Relaxed structures: Nb5Ru3

Films of Nb5Ru3 with (110) faces were cut to different thicknesses. Each has the bulk's composition, and bare surfaces. The in-plane lattice was held at the bulk's, and all atoms relaxed.

The (110) surface of Nb5Ru3 (P4/mmm), 4.5 Å film, relaxed in r2SCAN:
16
Lattice="12.9198 0 0 0 4.4998 0 0 0 15.2378" pbc="T T F"
Nb 4.884 0 6.541
Nb 8.035 0 6.541
Nb 0 2.25 6.524
Nb 3.152 2.25 6.554
Nb 9.768 2.25 6.554
Ru 1.601 0 6.694
Ru 11.318 0 6.694
Ru 6.46 2.25 6.695
Ru 6.46 0 8.543
Ru 1.601 2.25 8.543
Ru 11.318 2.25 8.543
Nb 0 0 8.714
Nb 3.152 0 8.684
Nb 9.768 0 8.684
Nb 4.884 2.25 8.697
Nb 8.035 2.25 8.697

The (110) surface of Nb5Ru3 (P4/mmm), 4.5 Å film, relaxed in PBEsol:
16
Lattice="12.7821 0 0 0 4.4759 0 0 0 15.2378" pbc="T T F"
Nb 4.827 0 6.54
Nb 7.955 0 6.54
Nb 0 2.238 6.535
Nb 3.133 2.238 6.555
Nb 9.649 2.238 6.555
Ru 1.593 0 6.699
Ru 11.189 0 6.699
Ru 6.391 2.238 6.701
Ru 6.391 0 8.536
Ru 1.593 2.238 8.539
Ru 11.189 2.238 8.539
Nb 0 0 8.703
Nb 3.133 0 8.683
Nb 9.649 0 8.683
Nb 4.827 2.238 8.698
Nb 7.955 2.238 8.698

The (110) surface of Nb5Ru3 (P4/mmm), 6.7 Å film, relaxed in r2SCAN:
24
Lattice="12.9198 0 0 0 4.4998 0 0 0 17.4757" pbc="T T F"
Nb 0 2.25 6.412
Nb 4.917 0 6.47
Nb 8.003 0 6.47
Nb 3.105 2.25 6.485
Nb 9.815 2.25 6.485
Ru 1.601 0 6.713
Ru 11.319 0 6.713
Ru 6.46 2.25 6.721
Nb 0 0 8.738
Nb 3.184 0 8.738
Ru 6.46 0 8.738
Nb 9.736 0 8.738
Ru 1.534 2.25 8.738
Nb 4.841 2.25 8.738
Nb 8.079 2.25 8.738
Ru 11.385 2.25 8.738
Ru 1.601 0 10.762
Ru 11.319 0 10.762
Ru 6.46 2.25 10.755
Nb 4.917 0 11.006
Nb 8.003 0 11.006
Nb 3.105 2.25 10.991
Nb 9.815 2.25 10.991
Nb 0 2.25 11.063

The (110) surface of Nb5Ru3 (P4/mmm), 6.7 Å film, relaxed in PBEsol:
24
Lattice="12.7821 0 0 0 4.4759 0 0 0 17.4757" pbc="T T F"
Nb 0 2.238 6.435
Nb 4.857 0 6.484
Nb 7.925 0 6.484
Nb 3.086 2.238 6.497
Nb 9.696 2.238 6.497
Ru 1.594 0 6.722
Ru 11.188 0 6.722
Ru 6.391 2.238 6.729
Nb 0 0 8.738
Nb 3.158 0 8.738
Ru 6.391 0 8.738
Nb 9.624 0 8.738
Ru 1.524 2.238 8.738
Nb 4.783 2.238 8.738
Nb 7.999 2.238 8.738
Ru 11.258 2.238 8.738
Ru 6.391 2.238 10.746
Ru 1.594 0 10.754
Ru 11.188 0 10.754
Nb 4.857 0 10.991
Nb 7.925 0 10.991
Nb 0 2.238 11.041
Nb 3.086 2.238 10.979
Nb 9.696 2.238 10.979

The (110) surface of Nb5Ru3 (P4/mmm), 9.0 Å film, relaxed in r2SCAN:
32
Lattice="12.9198 0 0 0 4.4998 0 0 0 19.7135" pbc="T T F"
Nb 0 2.25 6.389
Nb 4.902 0 6.471
Nb 8.017 0 6.471
Nb 3.099 2.25 6.485
Nb 9.82 2.25 6.485
Ru 1.583 0 6.704
Ru 11.337 0 6.704
Ru 6.46 2.25 6.698
Nb 0 0 8.691
Nb 3.179 0 8.704
Nb 9.741 0 8.704
Nb 4.859 2.25 8.693
Nb 8.06 2.25 8.693
Ru 6.46 0 8.763
Ru 1.552 2.25 8.755
Ru 11.367 2.25 8.755
Ru 1.552 0 10.959
Nb 4.859 0 11.02
Nb 8.06 0 11.02
Ru 11.367 0 10.959
Nb 0 2.25 11.023
Nb 3.179 2.25 11.01
Ru 6.46 2.25 10.95
Nb 9.741 2.25 11.01
Ru 6.46 0 13.016
Ru 1.583 2.25 13.009
Ru 11.337 2.25 13.009
Nb 3.099 0 13.229
Nb 9.82 0 13.229
Nb 4.902 2.25 13.243
Nb 8.017 2.25 13.243
Nb 0 0 13.325

The (110) surface of Nb5Ru3 (P4/mmm), 9.0 Å film, relaxed in PBEsol:
32
Lattice="12.7821 0 0 0 4.4759 0 0 0 19.7135" pbc="T T F"
Nb 0 2.238 6.422
Nb 4.847 0 6.494
Nb 7.935 0 6.494
Nb 3.071 2.238 6.507
Nb 9.712 2.238 6.507
Ru 1.579 0 6.719
Ru 11.203 0 6.719
Ru 6.391 2.238 6.712
Nb 0 0 8.702
Nb 3.154 0 8.715
Nb 9.628 0 8.715
Nb 4.804 2.238 8.703
Nb 7.978 2.238 8.703
Ru 6.391 0 8.77
Ru 1.543 2.238 8.761
Ru 11.239 2.238 8.761
Ru 6.391 2.238 10.944
Ru 1.543 0 10.953
Nb 4.804 0 11.01
Nb 7.978 0 11.01
Ru 11.239 0 10.953
Nb 0 2.238 11.012
Nb 3.154 2.238 10.998
Nb 9.628 2.238 10.998
Ru 6.391 0 13.002
Ru 1.579 2.238 12.994
Ru 11.203 2.238 12.994
Nb 3.071 0 13.206
Nb 9.712 0 13.206
Nb 4.847 2.238 13.22
Nb 7.935 2.238 13.22
Nb 0 0 13.292

The (110) surface of Nb5Ru3 (P4/mmm), 11.2 Å film, relaxed in r2SCAN:
40
Lattice="12.9198 0 0 0 4.4998 0 0 0 21.9513" pbc="T T F"
Nb 0 2.25 6.372
Nb 4.899 0 6.45
Nb 8.021 0 6.45
Nb 3.117 2.25 6.467
Nb 9.803 2.25 6.467
Ru 1.588 0 6.713
Ru 11.331 0 6.713
Ru 6.46 2.25 6.696
Nb 0 0 8.668
Nb 3.175 0 8.7
Ru 6.46 0 8.746
Nb 9.745 0 8.7
Nb 4.863 2.25 8.689
Nb 8.056 2.25 8.689
Ru 1.533 2.25 8.768
Ru 11.386 2.25 8.768
Ru 1.563 0 10.976
Nb 4.872 0 10.976
Nb 8.047 0 10.976
Ru 11.356 0 10.976
Nb 0 2.25 10.976
Nb 3.178 2.25 10.976
Ru 6.46 2.25 10.976
Nb 9.742 2.25 10.976
Ru 6.46 0 13.206
Ru 1.533 2.25 13.183
Ru 11.386 2.25 13.183
Nb 0 0 13.283
Nb 3.175 0 13.251
Nb 9.745 0 13.251
Nb 4.863 2.25 13.262
Nb 8.056 2.25 13.262
Ru 1.588 0 15.239
Ru 11.331 0 15.239
Ru 6.46 2.25 15.256
Nb 4.899 0 15.501
Nb 8.021 0 15.501
Nb 3.117 2.25 15.484
Nb 9.803 2.25 15.484
Nb 0 2.25 15.579

The (110) surface of Nb5Ru3 (P4/mmm), 11.2 Å film, relaxed in PBEsol:
40
Lattice="12.7821 0 0 0 4.4759 0 0 0 21.9513" pbc="T T F"
Nb 0 2.238 6.416
Nb 4.84 0 6.482
Nb 7.942 0 6.482
Nb 3.085 2.238 6.496
Nb 9.697 2.238 6.496
Ru 1.582 0 6.733
Ru 11.2 0 6.733
Ru 6.391 2.238 6.715
Nb 0 0 8.697
Nb 3.15 0 8.719
Nb 9.633 0 8.719
Nb 4.808 2.238 8.706
Nb 7.974 2.238 8.706
Ru 6.391 0 8.76
Ru 1.53 2.238 8.772
Ru 11.252 2.238 8.772
Ru 1.559 0 10.976
Nb 4.818 0 10.976
Nb 7.964 0 10.976
Ru 11.224 0 10.976
Nb 0 2.238 10.976
Nb 3.148 2.238 10.976
Ru 6.391 2.238 10.976
Nb 9.634 2.238 10.976
Nb 3.15 0 13.233
Ru 6.391 0 13.191
Nb 9.633 0 13.233
Ru 1.53 2.238 13.179
Nb 4.808 2.238 13.245
Nb 7.974 2.238 13.245
Ru 11.252 2.238 13.179
Nb 0 0 13.254
Ru 1.582 0 15.219
Ru 11.2 0 15.219
Ru 6.391 2.238 15.236
Nb 4.84 0 15.469
Nb 7.942 0 15.469
Nb 0 2.238 15.535
Nb 3.085 2.238 15.455
Nb 9.697 2.238 15.455
